Relaxed structures: CuAl11

Films of CuAl11 with (100) faces were cut to different thicknesses. Each has the bulk's composition, and bare surfaces. Indices refer to the conventional cell of the ordered crystal (C2/m). On the hexagonal axes of the simpler crystal in which Al and Cu aren't told apart, (100) is of the type {10-10}. The in-plane lattice was held at the bulk's, and all atoms relaxed.

CuAl11 (C2/m), relaxed in PBEsol (VASP):
{"group": "C2/m", "cell": {"a": 14.459, "b": 2.815, "c": 9.317, "beta": 91.51}, "sites": [["Al", "2a", 0, 0, 0], ["Al", "4i", 0.05, 0.5, 0.7366], ["Al", "4i", 0.114, 0, 0.2469], ["Al", "4i", 0.1602, 0.5, 0.4963], ["Al", "4i", 0.1664, 0.5, 0.9939], ["Al", "4i", 0.2203, 0, 0.7458], ["Cu", "2c", 0, 0, 0.5]]}

The (100) surface of CuAl11 (C2/m), 7.2 Å film, relaxed in r2SCAN (VASP):
12
Lattice="2.7962 0 0 0 9.2551 0 0 0 19.3684" pbc="T T F"
Al 0 0.53 7.348
Al 1.398 2.844 7.26
Al 1.398 7.452 7.439
Al 0 5.109 7.489
Al 0 2.247 9.602
Cu 1.398 4.438 9.684
Al 1.398 9.065 9.684
Al 0 6.628 9.766
Al 1.398 1.423 11.929
Al 0 3.766 11.88
Al 0 8.345 12.02
Al 1.398 6.031 12.108

The (100) surface of CuAl11 (C2/m), 7.2 Å film, relaxed in PBEsol (VASP):
12
Lattice="2.8151 0 0 0 9.3183 0 0 0 19.3684" pbc="T T F"
Al 1.408 2.853 7.231
Al 0 0.523 7.329
Al 1.408 7.491 7.432
Al 0 5.131 7.494
Al 0 2.274 9.588
Cu 1.408 4.468 9.684
Al 1.408 9.127 9.684
Al 0 6.662 9.781
Al 1.408 1.445 11.936
Al 0 3.805 11.874
Al 0 8.413 12.039
Al 1.408 6.083 12.137

The (100) surface of CuAl11 (C2/m), 14.5 Å film, relaxed in r2SCAN (VASP):
24
Lattice="2.7962 0 0 0 9.2551 0 0 0 26.5957" pbc="T T F"
Al 1.398 2.475 6.685
Al 0 0.142 7.245
Al 0 4.678 7.721
Al 1.398 7.046 7.753
Al 0 2.225 9.095
Al 1.398 9.021 9.705
Cu 1.398 4.33 9.936
Al 0 6.569 10.235
Al 1.398 2.001 11.417
Al 0 4.331 12.088
Al 0 8.912 12.079
Al 1.398 6.639 12.783
Al 0 2.047 13.813
Al 1.398 4.354 14.508
Al 1.398 9.028 14.517
Al 0 6.684 15.179
Al 1.398 2.116 16.361
Cu 0 4.355 16.66
Al 0 8.92 16.891
Al 1.398 6.46 17.501
Al 0 1.639 18.842
Al 1.398 4.007 18.875
Al 1.398 8.543 19.351
Al 0 6.211 19.911

The (100) surface of CuAl11 (C2/m), 14.5 Å film, relaxed in PBEsol (VASP):
24
Lattice="2.8151 0 0 0 9.3183 0 0 0 26.5957" pbc="T T F"
Al 1.408 2.499 6.663
Al 0 0.145 7.207
Al 0 4.71 7.72
Al 1.408 7.097 7.696
Al 0 2.225 9.084
Al 1.408 9.05 9.68
Cu 1.408 4.321 9.928
Al 0 6.573 10.196
Al 1.408 1.994 11.407
Al 0 4.347 12.074
Al 0 8.952 12.067
Al 1.408 6.672 12.776
Al 0 2.073 13.82
Al 1.408 4.397 14.522
Al 1.408 9.111 14.529
Al 0 6.751 15.189
Al 1.408 2.172 16.4
Cu 0 4.424 16.668
Al 0 9.013 16.915
Al 1.408 6.52 17.512
Al 0 1.648 18.9
Al 1.408 4.035 18.876
Al 1.408 8.6 19.389
Al 0 6.246 19.933

The (100) surface of CuAl11 (C2/m), 21.7 Å film, relaxed in r2SCAN (VASP):
36
Lattice="2.7962 0 0 0 9.2551 0 0 0 33.823" pbc="T T F"
Al 1.398 2.532 6.664
Al 0 0.191 7.208
Al 0 4.73 7.744
Al 1.398 7.098 7.735
Al 0 2.28 9.069
Al 1.398 9.075 9.667
Cu 1.398 4.373 9.969
Al 0 6.612 10.24
Al 1.398 2.041 11.388
Al 0 8.936 12.047
Al 0 4.356 12.149
Al 1.398 6.65 12.806
Al 0 2.046 13.758
Al 1.398 8.994 14.494
Al 1.398 4.342 14.646
Al 0 6.651 15.246
Al 1.398 2.048 16.21
Cu 0 4.248 16.911
Al 0 8.875 16.911
Al 1.398 6.447 17.613
Al 0 1.844 18.577
Al 1.398 4.153 19.177
Al 1.398 8.756 19.329
Al 0 6.45 20.065
Al 1.398 1.845 21.017
Al 0 4.139 21.674
Al 0 8.815 21.776
Al 1.398 6.454 22.435
Al 0 1.883 23.583
Cu 1.398 4.123 23.854
Al 1.398 8.675 24.156
Al 0 6.215 24.754
Al 1.398 1.397 26.088
Al 0 3.766 26.079
Al 0 8.304 26.615
Al 1.398 5.963 27.159

The (100) surface of CuAl11 (C2/m), 21.7 Å film, relaxed in PBEsol (VASP):
36
Lattice="2.8151 0 0 0 9.3183 0 0 0 33.823" pbc="T T F"
Al 1.408 2.548 6.631
Al 0 0.187 7.166
Al 0 4.752 7.741
Al 1.408 7.137 7.686
Al 0 2.283 9.05
Al 1.408 9.11 9.633
Cu 1.408 4.369 9.963
Al 0 6.619 10.204
Al 1.408 2.033 11.369
Al 0 8.973 12.019
Al 0 4.371 12.135
Al 1.408 6.68 12.791
Al 0 2.051 13.75
Al 1.408 9.05 14.48
Al 1.408 4.369 14.656
Al 0 6.695 15.239
Al 1.408 2.073 16.216
Cu 0 4.277 16.911
Al 0 8.936 16.911
Al 1.408 6.481 17.607
Al 0 1.858 18.584
Al 1.408 4.184 19.167
Al 1.408 8.821 19.343
Al 0 6.502 20.073
Al 1.408 1.873 21.032
Al 0 4.183 21.688
Al 0 8.899 21.804
Al 1.408 6.521 22.454
Al 0 1.935 23.619
Cu 1.408 4.185 23.86
Al 1.408 8.761 24.19
Al 0 6.271 24.773
Al 1.408 1.416 26.137
Al 0 3.802 26.082
Al 0 8.366 26.657
Al 1.408 6.005 27.192
